Lu3CrO6 (Cmc21)

The starting structure is that of Gd3FeO6 (Cmc21), with Fe replaced by Cr, and Gd replaced by Lu. With the Lu_3 pseudopotential, Lu's bonds to O and F come out up to about 1% shorter than in all-electron runs with the same functional, and volumes up to 4% smaller.

VASP relaxed the atoms and the lattice in PBE+U, with PBE PAW potentials (O, Cr_pv, Lu_3), a 520 eV cutoff, Gaussian smearing of 0.05 eV, U = 3.7 eV on Cr d and 4×4×4 k-points along the computed cell's own vectors. r2SCAN was run once at that geometry, with no U, from the same starting spins. Its potential for Cr has the 3p shell in the core. The spins are collinear and spin–orbit coupling is left out, so no moment has an orbital part. An atom's moment is the part within a sphere round it, so the atoms' moments needn't add up to the cell's. In a test, such moments on V to Ni lay typically 0.2 to 0.4 μB from measured ordered moments. In a test, a search of spin orders like the one below ended with antiparallel spins for three in four known antiferromagnets, and with parallel ones for seven in eight ferromagnets.

Computing times, on virtual CPUs of a shared Intel Xeon server
Method | k-points | Work | Runs | Total CPU time
PBE+U (VASP) | 4×4×4 | 1 cell of 20 atoms, relaxed | 3 | 72 min
r2SCAN (VASP) | 4×4×4 | 1 cell of 20 atoms, fixed geometry | 1 | 48 min
A total includes any relaxation, mostly from another method's geometry, and further runs for band edges, spin states, other properties or references, whose cells and meshes can differ.

The PBE+U formation energy is against the pure elements, each relaxed by the same method but with no U on Cr. It includes the fitted corrections of Wang et al. (2021) that the Materials Project uses: −0.687 eV for each O and −1.999 eV for each Cr. In a test on known compounds, such values lay typically 0.05 eV per atom from measured enthalpies, and over 0.18 in one case of ten. It doesn't show whether the crystal is stable against other compounds.

Net spin moment of the 20-atom cell: PBE+U gives 6.00 μB, r2SCAN gives 6.01 μB
Formation energy: PBE+U gives −3.585 eV/atom
Volume: PBE+U gives 12.47 Å³ per atom

In PBE+U the state given has parallel spins, and a gap at the computed k-points. Its spins started with sizes of 4 μB on Cr. The crystal was first relaxed from a start with parallel spins, and one other pattern of signs was then tried at that geometry. The first state is the one given. The other had antiparallel spins that cancel, and lay 8 meV per atom of Cr above it. So small a difference leaves the true order open. The relaxation kept the symmetry of the atoms and their starting spins. Any distortions of under 0.02 Å were then averaged out.

The crystal is orthorhombic (Cmc21). Its 20-atom cell in extended XYZ format, in Å:
20
Lattice="4.3507 -5.3305 0 4.3507 5.3305 0 0 0 5.3791" pbc="T T T"
O 1.396 0.158 3.998
O 7.305 0.158 3.998
O 7.305 -0.158 1.308
O 1.396 -0.158 1.308
O 3.042 2.66 4.143
O 5.659 2.66 4.143
O 5.659 -2.66 1.453
O 3.042 -2.66 1.453
O 4.351 0.175 3.501
O 4.351 -0.175 0.812
O 4.351 -2.371 4.2
O 4.351 2.371 1.51
Cr 4.351 -1.574 2.417
Cr 4.351 1.574 5.107
Lu 6.132 -1.245 5.193
Lu 2.569 -1.245 5.193
Lu 2.569 1.245 2.503
Lu 6.132 1.245 2.503
Lu 4.351 -4.234 0.094
Lu 4.351 4.234 2.784

Spin moments in μB, in the same order of atoms:
PBE+U: 0.00 0.00 0.00 0.00 −0.01 −0.01 −0.01 −0.01 −0.02 −0.02 −0.01 −0.01 2.91 2.91 0.01 0.01 0.01 0.01 0.01 0.01
r2SCAN: 0.00 0.00 0.00 0.00 0.01 0.01 0.01 0.01 −0.01 −0.01 0.01 0.01 2.83 2.83 0.01 0.01 0.01 0.01 0.02 0.02